Relaxed structures: Mg9AgIn2

One point defect at a time was put into Mg9AgIn2: Ag vacancy; Ag-on-In antisite. The perfect cell has 48 atoms. Its lattice was held, and the atoms relaxed.

A neutral Ag vacancy in Mg9AgIn2 (P4/mmm), 48-atom cell, relaxed in r2SCAN:
{"group": "I4/mmm", "cell": {"a": 8.799, "c": 26.528}, "sites": [["Ag", "2a", 0, 0, 0], ["Ag", "4c", 0, 0.5, 0], ["In", "4e", 0, 0, 0.1661], ["In", "4e", 0, 0, 0.338], ["In", "8g", 0, 0.5, 0.1651], ["Mg", "8h", 0.2403, 0.2403, 0], ["Mg", "16m", 0.2494, 0.2494, 0.335], ["Mg", "16n", 0, 0.248, 0.0812], ["Mg", "16n", 0, 0.2499, 0.2505], ["Mg", "16n", 0, 0.2552, 0.4213]]}

A neutral Ag vacancy in Mg9AgIn2 (P4/mmm), 48-atom cell, relaxed in PBEsol:
{"group": "I4/mmm", "cell": {"a": 8.757, "c": 26.592}, "sites": [["Ag", "2a", 0, 0, 0], ["Ag", "4c", 0, 0.5, 0], ["In", "4e", 0, 0, 0.166], ["In", "4e", 0, 0, 0.3376], ["In", "8g", 0, 0.5, 0.1651], ["Mg", "8h", 0.2408, 0.2408, 0], ["Mg", "16m", 0.2494, 0.2494, 0.3351], ["Mg", "16n", 0, 0.2483, 0.0809], ["Mg", "16n", 0, 0.2499, 0.2504], ["Mg", "16n", 0, 0.2545, 0.4216]]}

A neutral Ag-on-In antisite in Mg9AgIn2 (P4/mmm), 48-atom cell, relaxed in r2SCAN:
{"group": "I4mm", "cell": {"a": 8.799, "c": 26.528}, "sites": [["Ag", "2a", 0, 0, 0.0849], ["Ag", "2a", 0, 0, 0.2499], ["Ag", "2a", 0, 0, 0.7495], ["Ag", "4b", 0, 0.5, 0.2497], ["In", "2a", 0, 0, 0.4153], ["In", "2a", 0, 0, 0.585], ["In", "2a", 0, 0, 0.9139], ["In", "4b", 0, 0.5, 0.0853], ["In", "4b", 0, 0.5, 0.4157], ["Mg", "8c", 0.2449, 0.2449, 0.0853], ["Mg", "8c", 0.2492, 0.2492, 0.2497], ["Mg", "8c", 0.2497, 0.2497, 0.915], ["Mg", "8d", 0, 0.2455, 0.0011], ["Mg", "8d", 0, 0.246, 0.1698], ["Mg", "8d", 0, 0.2503, 0.3294], ["Mg", "8d", 0, 0.2506, 0.8288], ["Mg", "8d", 0, 0.2509, 0.5004], ["Mg", "8d", 0, 0.2509, 0.6706]]}

A neutral Ag-on-In antisite in Mg9AgIn2 (P4/mmm), 48-atom cell, relaxed in PBEsol:
{"group": "I4mm", "cell": {"a": 8.757, "c": 26.592}, "sites": [["Ag", "2a", 0, 0, 0.0849], ["Ag", "2a", 0, 0, 0.2501], ["Ag", "2a", 0, 0, 0.7494], ["Ag", "4b", 0, 0.5, 0.2496], ["In", "2a", 0, 0, 0.4154], ["In", "2a", 0, 0, 0.585], ["In", "2a", 0, 0, 0.9138], ["In", "4b", 0, 0.5, 0.0853], ["In", "4b", 0, 0.5, 0.4157], ["Mg", "8c", 0.244, 0.244, 0.0855], ["Mg", "8c", 0.2488, 0.2488, 0.2496], ["Mg", "8c", 0.2499, 0.2499, 0.9149], ["Mg", "8d", 0, 0.2455, 0.0012], ["Mg", "8d", 0, 0.2457, 0.17], ["Mg", "8d", 0, 0.2501, 0.3291], ["Mg", "8d", 0, 0.2506, 0.8283], ["Mg", "8d", 0, 0.2509, 0.5005], ["Mg", "8d", 0, 0.2512, 0.6709]]}
